Crystal record: Fe9Al2Ga (Immm)

Fe9Al2Ga was modelled from Fe3Ga (Fm-3m) by replacing 66.7% of the Ga by Al in an ordered pattern.

Our DFT code relaxed the cell in PBEsol, with our DFT code's soft PAW datasets, plane waves to 420 eV, Gaussian smearing of 0.1 eV. A copy was also relaxed with the machine-learned potential PET-OMat-S.

Computing times, on virtual CPUs of a shared AMD EPYC server
Method | k-points | One run
PBEsol (our DFT code) | 9×9×9 | 2.3 min on 2 CPUs
PET-OMat-S | n/a | under 1 s on 1 CPU
PBEsol+DMFT (w2dynamics) | 10×10×10 | not given
One run is the wall time to compute the 12-atom cell from scratch, at fixed geometry with those k-points, plus any analysis of its bands, orbitals and charges, which differs between methods. DMFT's k-points and times are for primitive cells, which can have fewer atoms, and one run covers its bands and all the iterations of its loop.

The density of states is a broadened average over interpolated bands, and can be 20% or more from the value at the Fermi level itself. Bulk Fe9Al2Ga was computed with parallel spins. At its relaxed geometry under PBEsol, one antiparallel start ends about 35 meV per magnetic atom higher, and no other order was tried.

Formation energy (eV/atom): PBEsol gives −0.168, PET-OMat-S gives −0.153
Spin moment per atom (μB): PBEsol gives 1.45
Volume per atom (Å³): PBEsol gives 11.35, PET-OMat-S gives 11.78
Bulk modulus (GPa): PBEsol gives 194, PET-OMat-S gives 123
Density of states within 0.4 eV of E_F (states/eV per atom): PBEsol gives 1.02
Shear modulus (GPa): PBEsol gives 83, PET-OMat-S gives 45

It has no band gap in PBEsol, and the states at the Fermi level are mainly Fe d. r2SCAN in our DFT code has no result, as it relaxes the crystal to another structure. r2SCAN in the program VASP has no result, as it relaxes the crystal to another structure. Dynamical mean-field theory (PBEsol+DMFT in w2dynamics; U = 6.6 eV and J = 0.82 eV on Fe d) describes the paramagnet at 600 K. Such results depend on U and J. The paramagnet is a bad metal, in which d electrons of Fe scatter too strongly to form quasiparticles, so it has no mass enhancement. It has unscreened d moments of up to 2.2 μB.

At 0 K, PBEsol finds no imaginary vibration at the zone centre.

The crystal is orthorhombic (Immm). Its primitive cell in POSCAR format:
Fe9Al2Ga
1.0
0 -2.8311 2.8311
-5.6639 0 0
2.8319 -5.6636 -2.8325
Fe Al Ga
9 2 1
Direct
0 0 0
0.332 0.668 0.3359
0.668 0.332 0.6641
0.1664 0.5832 0.6672
0.5 0.2507 0
0.8336 0.916 0.3328
0.5 0.7493 0
0.8336 0.4168 0.3328
0.1664 0.084 0.6672
0.3334 0.1666 0.3333
0.6666 0.8334 0.6667
0 0.5 0